Relaxed structures from a DFT study of Si on P's site in BP (F-43m)

They can include metastable forms and reference structures, such as a clean host or a free molecule. Learned potentials proposed many of the starting structures, and made any amorphous part.

A periodic cell (B27P26Si, charge -1), relaxed in r2SCAN:
54
Lattice="-6.8043 0 6.8043 0 6.8043 6.8043 -6.8043 6.8043 0" pbc="T T T"
B -4.534 2.27 2.271
B -0.016 2.288 2.293
B -6.802 4.542 2.273
B -9.065 6.805 2.273
B -4.514 6.787 2.292
P -3.397 3.406 3.396
P -5.654 5.676 3.393
P -7.932 7.953 3.395
B -6.801 2.268 4.548
B -9.07 4.538 4.544
B -4.545 4.539 4.536
B -11.339 6.808 4.548
B -6.802 6.804 4.536
B -9.068 9.063 4.537
P -5.653 3.401 5.669
P -7.934 5.672 5.67
P -3.398 5.671 5.66
P -5.667 7.94 5.662
P -10.205 7.954 5.668
P -7.936 10.209 5.661
B -9.064 2.269 6.809
B -4.508 2.293 6.786
B -11.339 4.546 6.809
B -6.8 4.53 6.81
B -9.076 6.807 6.81
B -4.533 6.805 6.807
B -0.021 6.781 6.785
B -6.802 9.074 6.807
B -9.069 11.342 6.816
P -7.93 3.398 7.949
P -10.209 5.677 7.948
P -5.667 5.668 7.934
Si -12.472 7.939 7.925
P -7.938 7.941 7.934
P -3.397 7.939 7.934
P -10.204 10.209 7.921
P -5.668 10.212 7.932
P -7.935 12.476 7.921
B -9.07 4.538 9.061
B -6.801 6.806 9.076
B -9.074 9.075 9.077
B -11.337 11.337 9.078
P -7.938 5.669 10.2
P -10.207 7.927 10.198
P -5.667 7.94 10.205
P -12.485 10.204 10.198
P -7.935 10.207 10.205
P -10.205 12.477 10.204
B -9.071 6.818 11.34
B -11.336 9.075 11.339
B -13.595 11.34 11.34
P -7.934 7.926 12.472
P -10.206 10.208 12.474
P -12.486 12.479 12.471

A periodic cell (B27P26Si, charge +1), relaxed in r2SCAN with forces of up to 0.16 eV/Å left:
54
Lattice="-6.8043 0 6.8043 0 6.8043 6.8043 -6.8043 6.8043 0" pbc="T T T"
B -4.536 4.537 0
B -2.266 0.005 2.269
B -4.534 2.268 2.267
B -0.024 2.293 2.287
B -6.798 4.539 2.269
B -4.513 6.778 2.281
P -3.398 3.404 3.412
P -5.658 5.674 3.416
P -7.936 7.947 3.416
B -2.262 2.264 4.528
B -4.54 4.538 4.527
B -6.802 6.805 4.534
B -4.538 9.07 4.534
P -5.667 3.403 5.679
P -7.938 5.669 5.68
P -3.405 5.671 5.682
P -10.205 7.94 5.679
P -5.67 7.937 5.681
P -7.936 10.204 5.683
B -4.508 2.297 6.744
B -0.03 6.775 6.744
B -9.071 2.268 6.804
B -6.804 4.533 6.804
B -2.269 4.536 6.796
B -9.074 6.803 6.805
B -4.537 6.804 6.808
B -6.803 9.07 6.808
P -5.673 5.667 7.947
P -7.94 7.936 7.948
P -3.4 7.939 7.947
P -5.668 10.207 7.948
P -7.938 3.401 7.956
P -10.208 5.671 7.957
Si -12.473 7.937 7.969
P -10.216 10.198 7.961
P -7.929 12.483 7.961
B -9.072 4.535 9.053
B -4.542 4.533 9.074
B -6.806 6.802 9.071
B -9.076 9.066 9.073
P -7.941 5.666 10.216
P -10.21 7.928 10.22
P -5.67 7.938 10.214
P -12.486 10.202 10.22
P -7.939 10.207 10.214
P -10.207 12.472 10.215
B -6.8 4.532 11.333
B -9.078 6.806 11.331
B -4.536 6.804 11.334
B -6.805 9.071 11.333
B -9.072 11.339 11.339
P -7.94 7.935 12.482
P -10.207 10.206 12.484
P -12.478 12.473 12.484

A periodic cell (B27P26Si, net moment 1 μB), relaxed in r2SCAN:
54
Lattice="-6.8043 0 6.8043 0 6.8043 6.8043 -6.8043 6.8043 0" pbc="T T T"
B -4.533 2.27 2.267
B -0.019 2.293 2.286
B -6.799 4.542 2.269
B -9.065 6.808 2.269
B -4.511 6.783 2.286
P -3.397 3.406 3.402
P -5.655 5.675 3.402
P -7.933 7.951 3.403
B -4.533 0.002 4.537
B -6.801 2.269 4.537
B -9.07 4.538 4.537
B -4.541 4.54 4.53
B -6.801 6.806 4.532
B -9.066 9.067 4.53
P -5.658 3.403 5.671
P -7.935 5.672 5.673
P -3.4 5.672 5.669
P -10.204 7.948 5.671
P -5.667 7.94 5.669
P -7.935 10.208 5.67
B -9.065 2.269 6.804
B -4.507 2.295 6.761
B -11.338 4.543 6.804
B -6.801 4.533 6.805
B -2.265 4.538 6.803
B -9.074 6.806 6.805
B -4.534 6.806 6.805
B -0.023 6.78 6.761
B -6.801 9.073 6.806
P -5.668 5.669 7.938
P -7.938 7.939 7.938
P -3.397 7.941 7.938
P -10.209 10.204 7.94
P -5.666 10.211 7.937
P -7.93 12.481 7.94
P -7.933 3.4 7.951
P -10.206 5.675 7.951
Si -12.472 7.94 7.951
B -9.069 4.538 9.056
B -6.802 6.806 9.071
B -9.074 9.072 9.073
B -11.34 11.338 9.074
P -7.938 5.669 10.206
P -10.206 7.928 10.207
P -5.667 7.94 10.208
P -12.484 10.205 10.207
P -7.935 10.208 10.207
P -10.205 12.476 10.207
B -9.073 6.813 11.334
B -11.338 9.074 11.336
B -13.598 11.34 11.334
P -7.935 7.932 12.475
P -10.205 10.207 12.477
P -12.481 12.477 12.475

A periodic cell (B64P63Si, charge +1), relaxed in r2SCAN:
128
Lattice="-9.0723 0 9.0723 0 9.0723 9.0723 -9.0723 9.0723 0" pbc="T T T"
B -2.263 0.005 2.256
B -9.068 6.811 2.259
B -6.778 9.053 2.286
P -3.402 3.398 3.393
P -5.67 5.665 3.395
P -7.925 7.929 3.396
P -10.201 10.203 3.389
B -2.27 2.275 4.531
B -4.537 4.54 4.53
B -6.806 6.803 4.533
B -9.067 9.076 4.523
P -5.674 3.396 5.664
P -7.939 5.669 5.662
P -3.402 5.666 5.662
P -10.204 7.937 5.659
P -5.669 7.933 5.663
P -12.474 10.196 5.662
P -7.938 10.203 5.66
P -10.206 12.471 5.664
B -9.072 2.271 6.8
B -4.534 2.274 6.795
B -6.808 4.548 6.79
B -2.269 4.542 6.8
B -9.074 6.808 6.796
B -4.534 6.81 6.8
B -11.34 9.073 6.798
B -6.804 9.075 6.795
B -9.072 11.341 6.796
P -7.933 3.401 7.93
P -10.207 5.667 7.931
P -5.672 5.667 7.932
P -12.478 7.935 7.932
P -7.939 7.937 7.929
P -3.4 7.938 7.932
P -14.748 10.202 7.938
P -10.206 10.203 7.93
P -5.67 10.204 7.929
P -12.476 12.468 7.934
P -7.938 12.47 7.93
P -10.205 14.739 7.932
B -6.778 2.317 9.036
B -0.025 9.055 9.037
B -11.337 2.272 9.066
B -9.074 4.543 9.065
B -4.53 4.548 9.068
B -15.877 6.811 9.067
B -11.342 6.808 9.065
B -6.806 6.811 9.065
B -2.27 6.804 9.069
B -13.613 9.075 9.069
B -9.073 9.074 9.066
B -4.536 9.077 9.065
B -11.34 11.34 9.067
B -6.803 11.343 9.065
B -9.07 13.609 9.066
P -10.208 3.401 10.207
P -12.475 5.668 10.198
P -7.94 5.667 10.198
P -14.741 7.929 10.212
P -10.208 7.936 10.199
P -5.671 7.938 10.199
Si -17.01 10.189 10.201
P -12.478 10.202 10.2
P -7.939 10.204 10.198
P -3.399 10.204 10.197
P -14.743 12.471 10.193
P -10.206 12.469 10.199
P -5.669 12.471 10.199
P -12.476 14.739 10.201
P -7.937 14.739 10.198
P -10.206 17.003 10.188
B -11.348 4.549 11.331
B -6.806 4.542 11.332
B -13.605 6.803 11.331
B -9.073 6.809 11.333
B -4.536 6.809 11.333
B -11.342 9.075 11.333
B -6.805 9.076 11.334
B -13.612 11.341 11.332
B -9.071 11.342 11.335
B -4.535 11.342 11.332
B -11.339 13.61 11.334
B -6.803 13.611 11.333
B -9.099 2.318 11.359
P -10.208 5.668 12.468
P -12.476 7.935 12.468
P -7.94 7.936 12.467
P -14.742 10.19 12.468
P -10.208 10.203 12.467
P -5.67 10.205 12.466
P -17.019 12.473 12.469
P -12.478 12.469 12.465
P -7.937 12.472 12.467
P -14.744 14.739 12.466
P -10.204 14.74 12.465
P -12.472 17.009 12.464
B -9.071 4.549 13.608
B -11.34 6.812 13.604
B -6.804 6.809 13.602
B -13.605 9.081 13.606
B -9.071 9.077 13.601
B -4.536 9.075 13.6
B -15.878 11.341 13.596
B -11.341 11.344 13.601
B -6.806 11.341 13.601
B -13.609 13.61 13.6
B -9.071 13.611 13.601
B -11.338 15.881 13.599
P -10.205 7.938 14.737
P -12.476 10.203 14.734
P -7.94 10.204 14.739
P -14.745 12.469 14.731
P -10.206 12.472 14.736
P -17.009 14.738 14.734
P -12.475 14.739 14.731
P -14.744 17.007 14.737
B -9.068 6.803 15.865
B -11.345 9.084 15.865
B -6.807 9.076 15.873
B -13.608 11.345 15.869
B -15.875 13.611 15.87
B -11.341 13.612 15.868
B -13.608 15.879 15.869
P -10.208 10.193 17.002
P -12.472 12.471 17.004
P -14.743 14.74 17.004
P -17.022 17.001 17.002
B -13.609 13.611 18.137

A periodic cell (B64P63Si, net moment 1 μB), relaxed in r2SCAN:
128
Lattice="-9.0723 0 9.0723 0 9.0723 9.0723 -9.0723 9.0723 0" pbc="T T T"
B -2.264 0.002 2.262
B -0.026 2.306 2.29
B -9.069 6.808 2.264
B -6.779 9.05 2.289
P -3.402 3.4 3.397
P -5.671 5.668 3.398
P -7.926 7.934 3.4
P -10.203 10.209 3.396
B -4.535 0 4.533
B -2.271 2.268 4.534
B -9.072 4.538 4.533
B -4.535 4.538 4.532
B -6.809 6.801 4.535
B -9.07 9.073 4.528
P -5.67 3.402 5.668
P -7.935 5.669 5.668
P -3.402 5.669 5.669
P -10.206 7.937 5.666
P -5.672 7.939 5.665
P -12.476 10.204 5.668
P -7.939 10.205 5.664
P -10.203 12.471 5.665
B -6.806 0.001 6.804
B -9.071 2.268 6.803
B -4.534 2.27 6.8
B -6.808 4.543 6.797
B -2.266 4.536 6.8
B -9.071 6.805 6.798
B -4.538 6.809 6.8
B -11.34 9.073 6.8
B -6.806 9.074 6.8
B -9.071 11.339 6.801
P -7.93 3.402 7.935
P -10.206 5.67 7.935
P -5.67 5.668 7.937
P -12.475 7.937 7.935
P -7.938 7.937 7.935
P -3.401 7.937 7.936
P -14.746 10.208 7.939
P -10.208 10.207 7.936
P -5.67 10.204 7.935
P -12.475 12.475 7.938
P -7.939 12.474 7.935
P -10.207 14.741 7.936
B -6.779 2.306 9.043
B -0.024 9.051 9.043
B -11.337 2.269 9.069
B -13.607 4.537 9.07
B -9.074 4.537 9.069
B -4.533 4.542 9.076
B -15.875 6.808 9.07
B -11.342 6.805 9.07
B -6.805 6.805 9.07
B -13.613 9.071 9.071
B -9.072 9.074 9.068
B -4.535 9.074 9.07
B -11.341 11.34 9.071
B -6.804 11.34 9.068
B -9.071 13.61 9.07
B -11.34 15.877 9.075
P -10.208 3.402 10.213
P -12.475 5.67 10.206
P -7.941 5.666 10.203
P -14.741 7.934 10.216
P -10.206 7.938 10.202
P -5.669 7.936 10.203
Si -17.011 10.194 10.2
P -12.478 10.204 10.204
P -7.938 10.206 10.204
P -3.399 10.207 10.203
P -14.745 12.472 10.195
P -10.208 12.475 10.203
P -5.67 12.473 10.202
P -12.475 14.743 10.198
P -7.936 14.743 10.203
P -10.204 17.008 10.193
B -11.346 4.545 11.333
B -6.807 4.536 11.337
B -13.606 6.802 11.333
B -9.071 6.808 11.336
B -4.534 6.803 11.337
B -11.339 9.074 11.336
B -6.803 9.073 11.336
B -13.612 11.339 11.336
B -9.072 11.342 11.336
B -4.537 11.34 11.336
B -11.342 13.611 11.336
B -6.805 13.607 11.336
P -10.206 5.67 12.47
P -12.475 7.939 12.47
P -7.938 7.938 12.473
P -14.743 10.193 12.472
P -10.206 10.206 12.472
P -5.67 10.205 12.473
P -17.021 12.472 12.472
P -12.477 12.472 12.469
P -7.939 12.473 12.473
P -14.745 14.74 12.469
P -10.206 14.743 12.47
P -12.473 17.01 12.47
B -9.067 4.545 13.61
B -11.341 6.808 13.604
B -6.804 6.804 13.606
B -13.604 9.081 13.608
B -9.071 9.074 13.605
B -15.878 11.34 13.601
B -11.342 11.341 13.605
B -6.804 11.341 13.605
B -13.61 13.609 13.604
B -11.34 15.877 13.604
P -10.207 7.938 14.74
P -12.473 10.201 14.74
P -7.938 10.206 14.742
P -14.744 12.472 14.738
P -10.206 12.472 14.741
P -17.015 14.744 14.741
P -12.475 14.74 14.739
P -14.744 17.01 14.741
B -9.069 6.804 15.872
B -11.343 9.08 15.87
B -13.608 11.34 15.871
B -15.878 13.609 15.871
B -11.34 13.609 15.873
B -13.609 15.877 15.874
P -10.207 10.195 17.007
P -12.474 12.472 17.007
P -14.743 14.74 17.008
P -17.021 17.006 17.007

A periodic cell (B64P63Si, charge -1), relaxed in r2SCAN:
128
Lattice="-9.0723 0 9.0723 0 9.0723 9.0723 -9.0723 9.0723 0" pbc="T T T"
B -4.535 2.268 2.267
B -0.024 2.292 2.292
B -6.805 4.537 2.268
B -9.071 6.811 2.268
B -6.78 9.049 2.293
B -11.334 9.074 2.268
P -3.401 3.401 3.402
P -5.67 5.671 3.402
P -7.924 7.939 3.401
P -10.205 10.219 3.401
B -6.805 2.268 4.537
B -9.074 4.538 4.538
B -4.537 4.535 4.535
B -11.34 6.805 4.536
B -6.811 6.801 4.54
B -13.608 9.072 4.537
B -9.071 9.073 4.53
B -11.344 11.334 4.54
P -5.67 3.401 5.671
P -7.935 5.669 5.67
P -3.402 5.67 5.67
P -10.204 7.94 5.668
P -5.67 7.938 5.669
P -12.475 10.209 5.67
P -7.938 10.206 5.665
P -10.206 12.474 5.669
B -9.072 2.268 6.81
B -11.34 4.536 6.805
B -6.81 4.539 6.802
B -13.609 6.805 6.805
B -9.073 6.803 6.803
B -4.537 6.805 6.806
B -15.878 9.074 6.811
B -11.342 9.072 6.803
B -6.805 9.073 6.803
B -13.606 11.334 6.802
B -9.071 11.34 6.803
B -11.34 13.608 6.805
P -7.925 3.401 7.939
P -10.204 5.667 7.94
P -5.67 5.668 7.938
P -12.477 7.94 7.941
P -7.938 7.937 7.937
P -3.401 7.938 7.938
P -14.744 10.219 7.94
P -10.207 10.206 7.937
P -5.669 10.206 7.937
P -12.476 12.474 7.938
P -7.938 12.475 7.937
P -10.206 14.743 7.938
B -6.78 2.292 9.049
B -0.024 9.049 9.049
B -11.334 2.268 9.073
B -13.607 4.538 9.071
B -9.072 4.53 9.073
B -15.877 6.811 9.074
B -11.342 6.803 9.072
B -6.805 6.804 9.073
B -13.615 9.074 9.074
B -9.073 9.072 9.072
B -4.535 9.074 9.073
B -11.341 11.34 9.074
B -6.804 11.341 9.072
B -13.605 13.612 9.079
B -9.071 13.61 9.074
B -11.344 15.874 9.079
P -10.205 3.401 10.219
P -12.474 5.67 10.21
P -7.938 5.665 10.207
P -14.743 7.939 10.22
P -10.207 7.937 10.207
P -5.669 7.937 10.206
Si -17.01 10.205 10.207
P -12.479 10.206 10.207
P -7.938 10.206 10.206
P -3.397 10.206 10.207
P -14.743 12.473 10.193
P -10.207 12.475 10.206
P -5.669 12.475 10.206
P -12.474 14.742 10.204
P -7.938 14.747 10.207
P -10.205 17.011 10.193
B -11.343 4.54 11.334
B -13.605 6.801 11.334
B -9.072 6.804 11.34
B -11.341 9.073 11.34
B -6.804 9.072 11.341
B -13.615 11.34 11.34
B -9.073 11.341 11.341
B -15.877 13.603 11.34
B -11.342 13.61 11.342
B -13.607 15.876 11.342
P -10.206 5.668 12.475
P -12.476 7.938 12.475
P -7.938 7.937 12.475
P -14.743 10.193 12.474
P -10.207 10.206 12.475
P -5.669 10.206 12.475
P -17.024 12.473 12.474
P -12.477 12.472 12.472
P -7.939 12.475 12.475
P -14.744 14.74 12.472
P -10.204 14.745 12.472
P -12.472 17.013 12.472
B -11.339 6.806 13.608
B -13.605 9.079 13.612
B -9.072 9.074 13.61
B -15.877 11.34 13.603
B -11.342 11.342 13.61
B -18.138 13.612 13.612
B -13.609 13.609 13.608
B -15.876 15.876 13.61
P -10.206 7.938 14.744
P -12.474 10.203 14.743
P -7.938 10.206 14.747
P -14.744 12.472 14.74
P -10.204 12.472 14.745
P -17.013 14.743 14.743
P -12.475 14.742 14.743
P -14.745 17.013 14.745
B -11.344 9.079 15.874
B -13.607 11.342 15.876
B -15.875 13.61 15.876
B -18.138 15.874 15.874
P -10.205 10.193 17.012
P -12.472 12.472 17.013
P -14.745 14.745 17.013
P -17.024 17.012 17.012

A periodic cell (B27P26Si, charge +1), relaxed in HSE06:
54
Lattice="-6.8043 0 6.8043 0 6.8043 6.8043 -6.8043 6.8043 0" pbc="T T T"
B -2.267 2.269 0.002
B -2.266 0.007 2.27
B -4.535 2.268 2.267
B -0.025 2.294 2.282
B -6.797 4.536 2.269
B -4.511 6.776 2.283
P -3.401 3.403 3.411
P -5.66 5.672 3.416
P -7.935 7.947 3.416
B -2.262 2.267 4.526
B -9.073 4.536 4.537
B -4.538 4.54 4.527
B -6.801 6.806 4.535
B -4.54 9.069 4.535
P -5.669 3.405 5.678
P -7.938 5.67 5.679
P -3.406 5.673 5.686
P -10.203 7.938 5.677
P -5.671 7.938 5.682
P -7.934 10.202 5.685
B -4.506 2.297 6.734
B -11.339 4.537 6.805
B -6.806 4.534 6.806
B -2.268 4.535 6.793
B -9.074 6.802 6.805
B -4.539 6.806 6.81
B -6.802 9.07 6.811
P -5.674 5.668 7.946
P -7.94 7.934 7.946
P -3.401 7.94 7.946
P -5.666 10.208 7.946
P -7.939 3.402 7.958
P -10.206 5.669 7.958
Si -12.474 7.938 7.982
P -10.218 10.194 7.967
P -7.927 12.485 7.967
B -9.073 4.535 9.057
B -4.544 4.534 9.074
B -6.805 6.803 9.071
B -9.073 9.065 9.074
P -7.94 5.668 10.215
P -10.209 7.929 10.22
P -5.67 7.937 10.213
P -12.486 10.202 10.22
P -7.939 10.208 10.216
P -10.206 12.472 10.214
B -6.803 4.532 11.331
B -9.079 6.804 11.33
B -4.536 6.804 11.332
B -6.804 9.071 11.332
P -7.942 7.938 12.482
P -10.207 10.205 12.483
P -12.476 12.47 12.481
B -6.834 6.773 13.539

A periodic cell (B27P26Si, net moment 1 μB), relaxed in HSE06:
54
Lattice="-6.8043 0 6.8043 0 6.8043 6.8043 -6.8043 6.8043 0" pbc="T T T"
B -2.263 0.007 2.27
B -4.532 2.271 2.268
B -0.021 2.294 2.287
B -6.797 4.54 2.27
B -4.51 6.781 2.287
P -3.397 3.406 3.401
P -5.656 5.675 3.404
P -7.933 7.95 3.404
B -4.534 0.003 4.532
B -6.801 2.268 4.533
B -9.069 4.538 4.538
B -4.538 4.54 4.531
B -6.8 6.807 4.535
B -9.066 9.069 4.53
P -5.663 3.406 5.668
P -7.935 5.672 5.671
P -3.402 5.674 5.672
P -10.202 7.943 5.668
P -5.668 7.94 5.67
P -7.933 10.206 5.671
B -9.067 2.27 6.807
B -4.506 2.297 6.752
B -11.338 4.54 6.807
B -6.802 4.535 6.807
B -2.265 4.538 6.801
B -9.072 6.806 6.807
B -4.535 6.807 6.808
B -0.025 6.778 6.752
B -6.8 9.073 6.807
P -7.934 3.402 7.949
P -10.205 5.673 7.949
P -5.669 5.671 7.937
P -7.936 7.939 7.937
P -3.399 7.941 7.937
P -10.21 10.202 7.946
P -5.666 10.209 7.938
P -7.93 12.482 7.946
Si -12.472 7.94 7.957
B -9.07 4.538 9.058
B -4.538 4.536 9.074
B -6.802 6.805 9.072
B -9.071 9.069 9.074
P -7.938 5.669 10.205
P -10.206 7.93 10.209
P -5.667 7.94 10.204
P -12.483 10.205 10.208
P -7.936 10.209 10.206
P -10.203 12.475 10.206
B -9.073 6.81 11.334
B -11.34 9.073 11.34
B -13.6 11.34 11.335
P -7.938 7.936 12.472
P -10.204 10.208 12.475
P -12.476 12.474 12.473

A periodic cell (B27P26Si, charge -1), relaxed in HSE06:
54
Lattice="-6.8043 0 6.8043 0 6.8043 6.8043 -6.8043 6.8043 0" pbc="T T T"
B -4.534 2.27 2.271
B -0.016 2.288 2.293
B -6.802 4.542 2.273
B -9.065 6.805 2.273
B -4.514 6.787 2.292
P -3.397 3.406 3.396
P -5.654 5.676 3.393
P -7.932 7.953 3.395
B -6.801 2.268 4.548
B -9.07 4.538 4.544
B -4.545 4.539 4.536
B -11.339 6.808 4.548
B -6.802 6.804 4.536
B -9.068 9.063 4.537
P -5.653 3.401 5.669
P -7.934 5.672 5.67
P -3.398 5.671 5.66
P -5.667 7.94 5.662
P -10.205 7.954 5.668
P -7.936 10.209 5.661
B -9.064 2.269 6.809
B -4.508 2.293 6.786
B -11.339 4.546 6.809
B -6.8 4.53 6.81
B -9.076 6.807 6.81
B -4.533 6.805 6.807
B -0.021 6.781 6.785
B -6.802 9.074 6.807
B -9.069 11.342 6.816
P -7.93 3.398 7.949
P -10.209 5.677 7.948
P -5.667 5.668 7.934
Si -12.472 7.939 7.925
P -7.938 7.941 7.934
P -3.397 7.939 7.934
P -10.204 10.209 7.921
P -5.668 10.212 7.932
P -7.935 12.476 7.921
B -9.07 4.538 9.061
B -6.801 6.806 9.076
B -9.074 9.075 9.077
B -11.337 11.337 9.078
P -7.938 5.669 10.2
P -10.207 7.927 10.198
P -5.667 7.94 10.205
P -12.485 10.204 10.198
P -7.935 10.207 10.205
P -10.205 12.477 10.204
B -9.071 6.818 11.34
B -11.336 9.075 11.339
B -13.595 11.34 11.34
P -7.934 7.926 12.472
P -10.206 10.208 12.474
P -12.486 12.479 12.471

A periodic cell (B27P26Si, charge +1), relaxed in DD-RSH-CAM:
54
Lattice="-6.8043 0 6.8043 0 6.8043 6.8043 -6.8043 6.8043 0" pbc="T T T"
B -2.267 2.269 0.002
B -2.266 0.007 2.27
B -4.535 2.268 2.267
B -0.024 2.294 2.282
B -6.797 4.536 2.27
B -4.511 6.776 2.282
P -3.4 3.403 3.411
P -5.659 5.672 3.416
P -7.935 7.947 3.416
B -2.261 2.267 4.526
B -9.073 4.536 4.537
B -4.538 4.54 4.527
B -6.801 6.806 4.535
B -4.539 9.069 4.535
P -5.669 3.405 5.678
P -7.938 5.67 5.679
P -3.405 5.673 5.685
P -10.203 7.938 5.677
P -5.671 7.938 5.682
P -7.935 10.202 5.685
B -4.506 2.297 6.735
B -11.339 4.537 6.805
B -6.806 4.534 6.806
B -2.268 4.535 6.793
B -9.074 6.802 6.805
B -4.539 6.806 6.81
B -6.802 9.07 6.811
P -5.674 5.668 7.947
P -7.94 7.934 7.946
P -3.401 7.94 7.947
P -5.666 10.208 7.946
P -7.938 3.401 7.958
P -10.206 5.67 7.958
Si -12.474 7.938 7.98
P -10.218 10.195 7.966
P -7.927 12.484 7.966
B -9.072 4.535 9.056
B -4.544 4.534 9.074
B -6.805 6.803 9.071
B -9.074 9.065 9.074
P -7.941 5.668 10.215
P -10.209 7.929 10.22
P -5.67 7.937 10.214
P -12.487 10.202 10.22
P -7.939 10.208 10.216
P -10.206 12.472 10.214
B -6.803 4.531 11.331
B -9.079 6.804 11.33
B -4.536 6.804 11.332
B -6.804 9.071 11.333
P -7.942 7.937 12.482
P -10.207 10.205 12.483
P -12.476 12.47 12.481
B -6.835 6.773 13.54

A periodic cell (B27P26Si, net moment 1 μB), relaxed in DD-RSH-CAM:
54
Lattice="-6.8043 0 6.8043 0 6.8043 6.8043 -6.8043 6.8043 0" pbc="T T T"
B -4.533 2.27 2.267
B -0.019 2.293 2.286
B -6.799 4.542 2.269
B -9.065 6.808 2.269
B -4.511 6.783 2.286
P -3.397 3.406 3.402
P -5.655 5.675 3.402
P -7.933 7.951 3.403
B -4.533 0.002 4.537
B -6.801 2.269 4.537
B -9.07 4.538 4.537
B -4.541 4.54 4.53
B -6.801 6.806 4.532
B -9.066 9.067 4.53
P -5.658 3.403 5.671
P -7.935 5.672 5.673
P -3.4 5.672 5.669
P -10.204 7.948 5.671
P -5.667 7.94 5.669
P -7.935 10.208 5.67
B -9.065 2.269 6.804
B -4.507 2.295 6.761
B -11.338 4.543 6.804
B -6.801 4.533 6.805
B -2.265 4.538 6.803
B -9.074 6.806 6.805
B -4.534 6.806 6.805
B -0.023 6.78 6.761
B -6.801 9.073 6.806
P -5.668 5.669 7.938
P -7.938 7.939 7.938
P -3.397 7.941 7.938
P -10.209 10.204 7.94
P -5.666 10.211 7.937
P -7.93 12.481 7.94
P -7.933 3.4 7.951
P -10.206 5.675 7.951
Si -12.472 7.94 7.951
B -9.069 4.538 9.056
B -6.802 6.806 9.071
B -9.074 9.072 9.073
B -11.34 11.338 9.074
P -7.938 5.669 10.206
P -10.206 7.928 10.207
P -5.667 7.94 10.208
P -12.484 10.205 10.207
P -7.935 10.208 10.207
P -10.205 12.476 10.207
B -9.073 6.813 11.334
B -11.338 9.074 11.336
B -13.598 11.34 11.334
P -7.935 7.932 12.475
P -10.205 10.207 12.477
P -12.481 12.477 12.475

A periodic cell (B27P26Si, charge -1), relaxed in DD-RSH-CAM:
54
Lattice="-6.8043 0 6.8043 0 6.8043 6.8043 -6.8043 6.8043 0" pbc="T T T"
B -4.534 2.27 2.271
B -0.016 2.288 2.293
B -6.802 4.542 2.273
B -9.065 6.805 2.273
B -4.514 6.787 2.292
P -3.397 3.406 3.396
P -5.654 5.676 3.393
P -7.932 7.953 3.395
B -6.801 2.268 4.548
B -9.07 4.538 4.544
B -4.545 4.539 4.536
B -11.339 6.808 4.548
B -6.802 6.804 4.536
B -9.068 9.063 4.537
P -5.653 3.401 5.669
P -7.934 5.672 5.67
P -3.398 5.671 5.66
P -5.667 7.94 5.662
P -10.205 7.954 5.668
P -7.936 10.209 5.661
B -9.064 2.269 6.809
B -4.508 2.293 6.786
B -11.339 4.546 6.809
B -6.8 4.53 6.81
B -9.076 6.807 6.81
B -4.533 6.805 6.807
B -0.021 6.781 6.785
B -6.802 9.074 6.807
B -9.069 11.342 6.816
P -7.93 3.398 7.949
P -10.209 5.677 7.948
P -5.667 5.668 7.934
Si -12.472 7.939 7.925
P -7.938 7.941 7.934
P -3.397 7.939 7.934
P -10.204 10.209 7.921
P -5.668 10.212 7.932
P -7.935 12.476 7.921
B -9.07 4.538 9.061
B -6.801 6.806 9.076
B -9.074 9.075 9.077
B -11.337 11.337 9.078
P -7.938 5.669 10.2
P -10.207 7.927 10.198
P -5.667 7.94 10.205
P -12.485 10.204 10.198
P -7.935 10.207 10.205
P -10.205 12.477 10.204
B -9.071 6.818 11.34
B -11.336 9.075 11.339
B -13.595 11.34 11.34
P -7.934 7.926 12.472
P -10.206 10.208 12.474
P -12.486 12.479 12.471
